Relaxed structures: TaRhCo4

In TaRhCo4, one Co atom in 16 was replaced by Ni or Cu. All runs used one cell of 24 atoms, in which the atoms and the lattice relaxed.

TaRhCo4 (F-43m), spin-polarized, relaxed in rVV10 (our DFT code):
{"group": "F-43m", "cell": {"a": 6.714}, "sites": [["Co", "16e", 0.1246, 0.1246, 0.6246], ["Rh", "4c", 0.25, 0.25, 0.25], ["Ta", "4a", 0, 0, 0]]}

Ni substituting for Co in TaRhCo4 (F-43m), 1 in 16, spin-polarized, relaxed in r2SCAN (our DFT code):
{"group": "R3m", "cell": {"a": 9.373, "c": 11.618}, "sites": [["Co", "9b", 0.0006, 0.5003, 0.3757], ["Co", "9b", 0.0834, 0.1668, 0.543], ["Co", "9b", 0.1658, 0.0829, 0.2073], ["Co", "18c", 0.0833, 0.4163, 0.5415], ["Ni", "3a", 0, 0, 0.3768], ["Rh", "3a", 0, 0, 0.7502], ["Rh", "9b", 0.0009, 0.5005, 0.7495], ["Ta", "3a", 0, 0, 0], ["Ta", "9b", 0.0071, 0.5036, 0.9993]]}

Ni substituting for Co in TaRhCo4 (F-43m), 1 in 16, spin-polarized, relaxed in PBEsol (VASP):
{"group": "R3m", "cell": {"a": 9.291, "c": 11.428}, "sites": [["Co", "9b", 0.0008, 0.5004, 0.3758], ["Co", "9b", 0.0828, 0.1655, 0.5426], ["Co", "9b", 0.1667, 0.0833, 0.2072], ["Co", "18c", 0.0007, 0.2508, 0.8749], ["Ni", "3a", 0, 0, 0.3761], ["Rh", "3a", 0, 0, 0.7504], ["Rh", "9b", 0.0012, 0.5006, 0.7492], ["Ta", "3a", 0, 0, 0], ["Ta", "9b", 0.0023, 0.5011, 0]]}

Ni substituting for Co in TaRhCo4 (F-43m), 1 in 16, spin-polarized, relaxed in rVV10 (our DFT code):
{"group": "R3m", "cell": {"a": 9.477, "c": 11.67}, "sites": [["Co", "9b", 0.0009, 0.5004, 0.3757], ["Co", "9b", 0.0829, 0.1659, 0.5424], ["Co", "9b", 0.1664, 0.0832, 0.2073], ["Co", "18c", 0.0004, 0.2506, 0.875], ["Ni", "3a", 0, 0, 0.376], ["Rh", "3a", 0, 0, 0.7503], ["Rh", "9b", 0.0013, 0.5006, 0.7492], ["Ta", "3a", 0, 0, 0], ["Ta", "9b", 0.0027, 0.5013, 0.9999]]}

Ni substituting for Co in TaRhCo4 (F-43m), 1 in 16, spin-polarized, relaxed in HSE06 (our DFT code) (doubtful: the cells may be in different spin or electronic states, so their differences needn't come from the stated change):
{"group": "R3m", "cell": {"a": 9.475, "c": 11.823}, "sites": [["Co", "9b", 0.0037, 0.5019, 0.3724], ["Co", "9b", 0.0844, 0.1688, 0.5432], ["Co", "9b", 0.165, 0.0825, 0.2046], ["Co", "18c", 0.0842, 0.4128, 0.5435], ["Ni", "3a", 0, 0, 0.3758], ["Rh", "3a", 0, 0, 0.7524], ["Rh", "9b", 0.1673, 0.3347, 0.082], ["Ta", "3a", 0, 0, 0.9926], ["Ta", "9b", 0.0088, 0.5044, 0.004]]}

Cu substituting for Co in TaRhCo4 (F-43m), 1 in 16, spin-polarized, relaxed in r2SCAN (our DFT code):
{"group": "R3m", "cell": {"a": 9.375, "c": 11.643}, "sites": [["Co", "9b", 0.001, 0.5005, 0.3765], ["Co", "9b", 0.0839, 0.1679, 0.5427], ["Co", "9b", 0.1658, 0.0829, 0.2067], ["Co", "18c", 0.0828, 0.4159, 0.5422], ["Cu", "3a", 0, 0, 0.3763], ["Rh", "3a", 0, 0, 0.7505], ["Rh", "9b", 0.0008, 0.5004, 0.7488], ["Ta", "3a", 0, 0, 0.9994], ["Ta", "9b", 0.0025, 0.5012, 0.9989]]}

Cu substituting for Co in TaRhCo4 (F-43m), 1 in 16, spin-polarized, relaxed in PBEsol (VASP):
{"group": "R3m", "cell": {"a": 9.297, "c": 11.444}, "sites": [["Co", "9b", 0.0004, 0.5002, 0.3759], ["Co", "9b", 0.0831, 0.1661, 0.5442], ["Co", "9b", 0.1669, 0.0834, 0.2064], ["Co", "18c", 0.0006, 0.2509, 0.8748], ["Cu", "3a", 0, 0, 0.376], ["Rh", "3a", 0, 0, 0.751], ["Rh", "9b", 0.0009, 0.5004, 0.7489], ["Ta", "3a", 0, 0, 0.9993], ["Ta", "9b", 0.1672, 0.3343, 0.3329]]}

Cu substituting for Co in TaRhCo4 (F-43m), 1 in 16, spin-polarized, relaxed in rVV10 (our DFT code):
{"group": "R3m", "cell": {"a": 9.482, "c": 11.687}, "sites": [["Co", "9b", 0.0008, 0.5004, 0.3759], ["Co", "9b", 0.0833, 0.1666, 0.5436], ["Co", "9b", 0.1665, 0.0833, 0.2066], ["Co", "18c", 0.0003, 0.2507, 0.8751], ["Cu", "3a", 0, 0, 0.3759], ["Rh", "3a", 0, 0, 0.751], ["Rh", "9b", 0.001, 0.5005, 0.7487], ["Ta", "3a", 0, 0, 0.9993], ["Ta", "9b", 0.1669, 0.3339, 0.3328]]}

Cu substituting for Co in TaRhCo4 (F-43m), 1 in 16, spin-polarized, relaxed in HSE06 (our DFT code) (doubtful: the cells may be in different spin or electronic states, so their differences needn't come from the stated change):
{"group": "R3m", "cell": {"a": 9.476, "c": 11.84}, "sites": [["Co", "9b", 0.0046, 0.5023, 0.3729], ["Co", "9b", 0.084, 0.168, 0.5444], ["Co", "9b", 0.163, 0.0815, 0.2027], ["Co", "18c", 0.0844, 0.4135, 0.5443], ["Cu", "3a", 0, 0, 0.3767], ["Rh", "3a", 0, 0, 0.7516], ["Rh", "9b", 0.1679, 0.3358, 0.0808], ["Ta", "3a", 0, 0, 0.9948], ["Ta", "9b", 0.0077, 0.5039, 0.0028]]}
